Relaxed structures: SrPb4Se5

In SrPb4Se5, a fraction x of the Se atoms was replaced by S. Every composition used one cell of 10 atoms with 5 of these sites, and the atoms and the lattice relaxed.

SrPb4Se5 (Immm), relaxed in GAM (VASP):
{"group": "Immm", "cell": {"a": 4.518, "b": 6.38, "c": 22.584}, "sites": [["Pb", "4i", 0, 0, 0.1998], ["Pb", "4i", 0, 0, 0.3997], ["Se", "2d", 0, 0.5, 0], ["Se", "4j", 0, 0.5, 0.2], ["Se", "4j", 0, 0.5, 0.4007], ["Sr", "2a", 0, 0, 0]]}

SrPb4Se5 (Immm), relaxed in LDA (VASP):
{"group": "Immm", "cell": {"a": 4.294, "b": 6.068, "c": 21.499}, "sites": [["Pb", "4i", 0, 0, 0.2007], ["Pb", "4i", 0, 0, 0.3998], ["Se", "2d", 0, 0.5, 0], ["Se", "4j", 0, 0.5, 0.1994], ["Se", "4j", 0, 0.5, 0.3992], ["Sr", "2a", 0, 0, 0]]}

SrPb4Se5 (Immm), relaxed in r2SCAN+rVV10+SOC (our DFT code):
{"group": "Immm", "cell": {"a": 4.356, "b": 6.149, "c": 21.788}, "sites": [["Pb", "4i", 0, 0, 0.2009], ["Pb", "4i", 0, 0, 0.3996], ["Se", "2d", 0, 0.5, 0], ["Se", "4j", 0, 0.5, 0.1994], ["Se", "4j", 0, 0.5, 0.399], ["Sr", "2a", 0, 0, 0]]}

SrPb4Se4S (Immm), relaxed in r2SCAN (our DFT code):
{"group": "Immm", "cell": {"a": 4.359, "b": 6.151, "c": 21.793}, "sites": [["Pb", "4i", 0, 0, 0.2017], ["Pb", "4i", 0, 0, 0.4035], ["S", "2d", 0, 0.5, 0], ["Se", "4j", 0, 0.5, 0.1977], ["Se", "4j", 0, 0.5, 0.3994], ["Sr", "2a", 0, 0, 0]]}

SrPb4Se4S (Immm), relaxed in GAM (VASP):
{"group": "Immm", "cell": {"a": 4.481, "b": 6.321, "c": 22.415}, "sites": [["Pb", "4i", 0, 0, 0.201], ["Pb", "4i", 0, 0, 0.4042], ["S", "2d", 0, 0.5, 0], ["Se", "4j", 0, 0.5, 0.1982], ["Se", "4j", 0, 0.5, 0.4012], ["Sr", "2a", 0, 0, 0]]}

SrPb4Se4S (Immm), relaxed in r2SCAN+rVV10+SOC (our DFT code):
{"group": "Immm", "cell": {"a": 4.33, "b": 6.102, "c": 21.643}, "sites": [["Pb", "4i", 0, 0, 0.2021], ["Pb", "4i", 0, 0, 0.4036], ["S", "2d", 0, 0.5, 0], ["Se", "4j", 0, 0.5, 0.1975], ["Se", "4j", 0, 0.5, 0.3992], ["Sr", "2a", 0, 0, 0]]}

SrPb4Se2S3 (Immm), relaxed in r2SCAN (our DFT code):
{"group": "Immm", "cell": {"a": 4.301, "b": 6.07, "c": 21.499}, "sites": [["Pb", "4i", 0, 0, 0.2055], ["Pb", "4i", 0, 0, 0.4004], ["S", "2d", 0, 0.5, 0], ["S", "4j", 0, 0.5, 0.1982], ["Se", "4j", 0, 0.5, 0.3974], ["Sr", "2a", 0, 0, 0]]}

SrPb4Se2S3 (Immm), relaxed in GAM (VASP):
{"group": "Immm", "cell": {"a": 4.409, "b": 6.22, "c": 22.048}, "sites": [["Pb", "4i", 0, 0, 0.2054], ["Pb", "4i", 0, 0, 0.4008], ["S", "2d", 0, 0.5, 0], ["S", "4j", 0, 0.5, 0.1991], ["Se", "4j", 0, 0.5, 0.3988], ["Sr", "2a", 0, 0, 0]]}

SrPb4Se2S3 (Immm), relaxed in LDA (VASP):
{"group": "Immm", "cell": {"a": 4.211, "b": 5.947, "c": 21.065}, "sites": [["Pb", "4i", 0, 0, 0.2058], ["Pb", "4i", 0, 0, 0.4008], ["S", "2d", 0, 0.5, 0], ["S", "4j", 0, 0.5, 0.1976], ["Se", "4j", 0, 0.5, 0.3972], ["Sr", "2a", 0, 0, 0]]}

SrPb4Se2S3 (Immm), relaxed in r2SCAN+rVV10+SOC (our DFT code):
{"group": "Immm", "cell": {"a": 4.275, "b": 6.024, "c": 21.352}, "sites": [["Pb", "4i", 0, 0, 0.2059], ["Pb", "4i", 0, 0, 0.4005], ["S", "2d", 0, 0.5, 0], ["S", "4j", 0, 0.5, 0.1979], ["Se", "4j", 0, 0.5, 0.3971], ["Sr", "2a", 0, 0, 0]]}

SrPb4SeS4 (Imm2), relaxed in r2SCAN (our DFT code):
{"group": "Imm2", "cell": {"a": 4.264, "b": 6.033, "c": 21.345}, "sites": [["Pb", "2a", 0, 0, 0.1965], ["Pb", "2a", 0, 0, 0.4037], ["Pb", "2a", 0, 0, 0.6015], ["Pb", "2a", 0, 0, 0.7998], ["S", "2b", 0, 0.5, 0.0016], ["S", "2b", 0, 0.5, 0.1993], ["S", "2b", 0, 0.5, 0.4002], ["S", "2b", 0, 0.5, 0.5981], ["Se", "2b", 0, 0.5, 0.8001], ["Sr", "2a", 0, 0, 0.9991]]}

SrPb4SeS4 (Imm2), relaxed in GAM (VASP):
{"group": "Imm2", "cell": {"a": 4.362, "b": 6.176, "c": 21.844}, "sites": [["Pb", "2a", 0, 0, 0.1957], ["Pb", "2a", 0, 0, 0.405], ["Pb", "2a", 0, 0, 0.6016], ["Pb", "2a", 0, 0, 0.8008], ["S", "2b", 0, 0.5, 0.001], ["S", "2b", 0, 0.5, 0.1989], ["S", "2b", 0, 0.5, 0.4021], ["S", "2b", 0, 0.5, 0.5964], ["Se", "2b", 0, 0.5, 0.7993], ["Sr", "2a", 0, 0, 0.9993]]}

SrPb4SeS4 (Imm2), relaxed in r2SCAN+rVV10+SOC (our DFT code):
{"group": "Imm2", "cell": {"a": 4.237, "b": 5.99, "c": 21.204}, "sites": [["Pb", "2a", 0, 0, 0.1968], ["Pb", "2a", 0, 0, 0.4038], ["Pb", "2a", 0, 0, 0.6015], ["Pb", "2a", 0, 0, 0.7995], ["S", "2b", 0, 0.5, 0.0017], ["S", "2b", 0, 0.5, 0.1993], ["S", "2b", 0, 0.5, 0.4001], ["S", "2b", 0, 0.5, 0.5981], ["Se", "2b", 0, 0.5, 0.8002], ["Sr", "2a", 0, 0, 0.9991]]}

SrPb4S5 (Immm), relaxed in r2SCAN (our DFT code):
{"group": "Immm", "cell": {"a": 4.237, "b": 5.987, "c": 21.197}, "sites": [["Pb", "4i", 0, 0, 0.2004], ["Pb", "4i", 0, 0, 0.3996], ["S", "2d", 0, 0.5, 0], ["S", "4j", 0, 0.5, 0.1998], ["S", "4j", 0, 0.5, 0.4], ["Sr", "2a", 0, 0, 0]]}

SrPb4S5 (Immm), relaxed in GAM (VASP):
{"group": "Immm", "cell": {"a": 4.329, "b": 6.116, "c": 21.649}, "sites": [["Pb", "4i", 0, 0, 0.1998], ["Pb", "4i", 0, 0, 0.4], ["S", "2d", 0, 0.5, 0], ["S", "4j", 0, 0.5, 0.2003], ["S", "4j", 0, 0.5, 0.4016], ["Sr", "2a", 0, 0, 0]]}

SrPb4S5 (Immm), relaxed in LDA (VASP):
{"group": "Immm", "cell": {"a": 4.15, "b": 5.867, "c": 20.775}, "sites": [["Pb", "4i", 0, 0, 0.2005], ["Pb", "4i", 0, 0, 0.3998], ["S", "2d", 0, 0.5, 0], ["S", "4j", 0, 0.5, 0.1997], ["S", "4j", 0, 0.5, 0.4001], ["Sr", "2a", 0, 0, 0]]}

SrPb4S5 (Immm), relaxed in r2SCAN+rVV10+SOC (our DFT code):
{"group": "Immm", "cell": {"a": 4.211, "b": 5.946, "c": 21.055}, "sites": [["Pb", "4i", 0, 0, 0.2007], ["Pb", "4i", 0, 0, 0.3996], ["S", "2d", 0, 0.5, 0], ["S", "4j", 0, 0.5, 0.1997], ["S", "4j", 0, 0.5, 0.3999], ["Sr", "2a", 0, 0, 0]]}
